Relaxed structures: ScInAlN3

In ScInAlN3, every Sc atom was replaced by Ga or Y. Each began in the structure of ScInAlN3, and the atoms and the lattice relaxed within its symmetry.

ScInAlN3 (C2/m), relaxed in PBEsol (VASP):
{"group": "C2/m", "cell": {"a": 16.269, "b": 3.128, "c": 5.33, "beta": 109.03}, "sites": [["Al", "2a", 0, 0, 0], ["Al", "2d", 0, 0.5, 0.5], ["In", "4i", 0.1631, 0, 0.8267], ["N", "4i", 0.0711, 0.5, 0.9033], ["N", "4i", 0.0735, 0, 0.4007], ["N", "4i", 0.247, 0, 0.2598], ["Sc", "4i", 0.1617, 0.5, 0.3278]]}

ScInAlN3 (C2/m), relaxed in vdW-DF2 (SIESTA):
{"group": "C2/m", "cell": {"a": 16.808, "b": 3.234, "c": 5.505, "beta": 108.92}, "sites": [["Al", "2a", 0, 0, 0], ["Al", "2d", 0, 0.5, 0.5], ["In", "4i", 0.1635, 0, 0.5001], ["N", "4i", 0.0704, 0.5, 0.2381], ["N", "4i", 0.0739, 0, 0.7483], ["N", "4i", 0.2458, 0, 0.2293], ["Sc", "4i", 0.1617, 0.5, 0.9953]]}

YInAlN3 (C2/m), relaxed in vdW-DF2 (SIESTA):
{"group": "C2/m", "cell": {"a": 17.305, "b": 3.393, "c": 5.605, "beta": 107.94}, "sites": [["Al", "2a", 0, 0, 0], ["Al", "2d", 0, 0.5, 0.5], ["In", "4i", 0.1633, 0, 0.5042], ["N", "4i", 0.0687, 0.5, 0.2539], ["N", "4i", 0.0704, 0, 0.7499], ["N", "4i", 0.2491, 0, 0.2458], ["Y", "4i", 0.1591, 0.5, 0.0006]]}

YInAlN3 (C2/m), held on the lattice of ScInAlN3, relaxed in PBEsol (VASP):
{"group": "C2/m", "cell": {"a": 16.269, "b": 3.129, "c": 5.33, "beta": 109.03}, "sites": [["Al", "2a", 0, 0, 0], ["Al", "2d", 0, 0.5, 0.5], ["In", "4i", 0.1616, 0, 0.8251], ["N", "4i", 0.0681, 0.5, 0.8925], ["N", "4i", 0.069, 0, 0.4029], ["N", "4i", 0.2494, 0.5, 0.7515], ["Y", "4i", 0.1593, 0.5, 0.3219]]}
